Relaxed structures: Si5C3

One point defect at a time was put into Si5C3: C vacancy (site 1 of 2); C vacancy (site 2 of 2); Si vacancy (3-fold site). The perfect cell has 40 atoms. Its lattice was held, and the atoms relaxed.

Si5C3 (I-42m), relaxed in r2SCAN+D3(BJ):
{"group": "I-42m", "cell": {"a": 4.632, "c": 9.175}, "sites": [["C", "2b", 0, 0, 0.5], ["C", "4d", 0, 0.5, 0.25], ["Si", "2a", 0, 0, 0], ["Si", "8i", 0.2208, 0.2208, 0.6355]]}

A neutral C vacancy (site 1 of 2) in Si5C3 (I-42m), 40-atom cell, spin-polarized, relaxed in r2SCAN:
{"group": "I-4", "cell": {"a": 10.393, "c": 9.21}, "sites": [["C", "2b", 0, 0, 0.5], ["C", "2d", 0, 0.5, 0.75], ["C", "8g", 0.1001, 0.2978, 0.0016], ["C", "8g", 0.1018, 0.7976, 0.7485], ["C", "8g", 0.1025, 0.8088, 0.2538], ["Si", "2a", 0, 0, 0], ["Si", "8g", 0.0318, 0.667, 0.1453], ["Si", "8g", 0.0453, 0.1318, 0.3658], ["Si", "8g", 0.0514, 0.1684, 0.8637], ["Si", "8g", 0.0683, 0.6422, 0.6333], ["Si", "8g", 0.0983, 0.306, 0.4933], ["Si", "8g", 0.2358, 0.2545, 0.1334]]}

A neutral C vacancy (site 1 of 2) in Si5C3 (I-42m), 40-atom cell, spin-polarized, relaxed in PBEsol (doubtful):
{"group": "I-4", "cell": {"a": 10.384, "c": 9.177}, "sites": [["C", "2b", 0, 0, 0.5], ["C", "2d", 0, 0.5, 0.75], ["C", "8g", 0.0998, 0.2985, 0.0021], ["C", "8g", 0.1016, 0.7978, 0.7486], ["C", "8g", 0.1035, 0.8083, 0.2551], ["Si", "2a", 0, 0, 0], ["Si", "8g", 0.0297, 0.6648, 0.1497], ["Si", "8g", 0.0451, 0.1314, 0.3653], ["Si", "8g", 0.0518, 0.1693, 0.8632], ["Si", "8g", 0.0686, 0.6421, 0.6342], ["Si", "8g", 0.0984, 0.3072, 0.4921], ["Si", "8g", 0.2347, 0.2543, 0.1338]]}

A neutral C vacancy (site 1 of 2) in Si5C3 (I-42m), 40-atom cell, spin-polarized, relaxed in r2SCAN+D3(BJ):
{"group": "I-4", "cell": {"a": 10.357, "c": 9.175}, "sites": [["C", "2b", 0, 0, 0.5], ["C", "2d", 0, 0.5, 0.75], ["C", "8g", 0.1, 0.298, 0.002], ["C", "8g", 0.1017, 0.7975, 0.7485], ["C", "8g", 0.1026, 0.8086, 0.2539], ["Si", "2a", 0, 0, 0], ["Si", "8g", 0.0314, 0.6661, 0.1466], ["Si", "8g", 0.0452, 0.1317, 0.3657], ["Si", "8g", 0.0515, 0.1686, 0.8638], ["Si", "8g", 0.0683, 0.6422, 0.6333], ["Si", "8g", 0.0983, 0.3062, 0.493], ["Si", "8g", 0.2358, 0.2544, 0.1334]]}

A neutral C vacancy (site 2 of 2) in Si5C3 (I-42m), 40-atom cell, relaxed in r2SCAN:
{"group": "I-4", "cell": {"a": 10.393, "c": 9.21}, "sites": [["C", "2a", 0, 0, 0], ["C", "2b", 0, 0, 0.5], ["C", "8g", 0.0955, 0.8093, 0.7531], ["C", "8g", 0.102, 0.2939, 0.5144], ["C", "8g", 0.1049, 0.2973, 0.9858], ["Si", "2d", 0, 0.5, 0.75], ["Si", "8g", 0.0372, 0.6131, 0.0818], ["Si", "8g", 0.0445, 0.1483, 0.8804], ["Si", "8g", 0.056, 0.6745, 0.6239], ["Si", "8g", 0.0638, 0.1475, 0.3879], ["Si", "8g", 0.0918, 0.7722, 0.2446], ["Si", "8g", 0.2339, 0.7625, 0.8825]]}

A neutral C vacancy (site 2 of 2) in Si5C3 (I-42m), 40-atom cell, relaxed in PBEsol:
{"group": "I-4", "cell": {"a": 10.384, "c": 9.177}, "sites": [["C", "2c", 0, 0.5, 0.25], ["C", "2d", 0, 0.5, 0.75], ["C", "8g", 0.0951, 0.3101, 0.0032], ["C", "8g", 0.1023, 0.7939, 0.7647], ["C", "8g", 0.1048, 0.7971, 0.2353], ["Si", "2a", 0, 0, 0], ["Si", "8g", 0.0369, 0.1122, 0.331], ["Si", "8g", 0.0448, 0.6479, 0.1303], ["Si", "8g", 0.0563, 0.1753, 0.8734], ["Si", "8g", 0.0639, 0.6475, 0.6387], ["Si", "8g", 0.0917, 0.2706, 0.4947], ["Si", "8g", 0.2328, 0.2632, 0.1329]]}

A neutral C vacancy (site 2 of 2) in Si5C3 (I-42m), 40-atom cell, relaxed in r2SCAN+D3(BJ):
{"group": "I-4", "cell": {"a": 10.357, "c": 9.175}, "sites": [["C", "2c", 0, 0.5, 0.25], ["C", "2d", 0, 0.5, 0.75], ["C", "8g", 0.0953, 0.3095, 0.0032], ["C", "8g", 0.1021, 0.7939, 0.7644], ["C", "8g", 0.1049, 0.7972, 0.2357], ["Si", "2a", 0, 0, 0], ["Si", "8g", 0.0371, 0.1129, 0.3318], ["Si", "8g", 0.0448, 0.6481, 0.1304], ["Si", "8g", 0.056, 0.1746, 0.8738], ["Si", "8g", 0.0638, 0.6475, 0.6381], ["Si", "8g", 0.0917, 0.2717, 0.4947], ["Si", "8g", 0.2336, 0.2626, 0.1326]]}
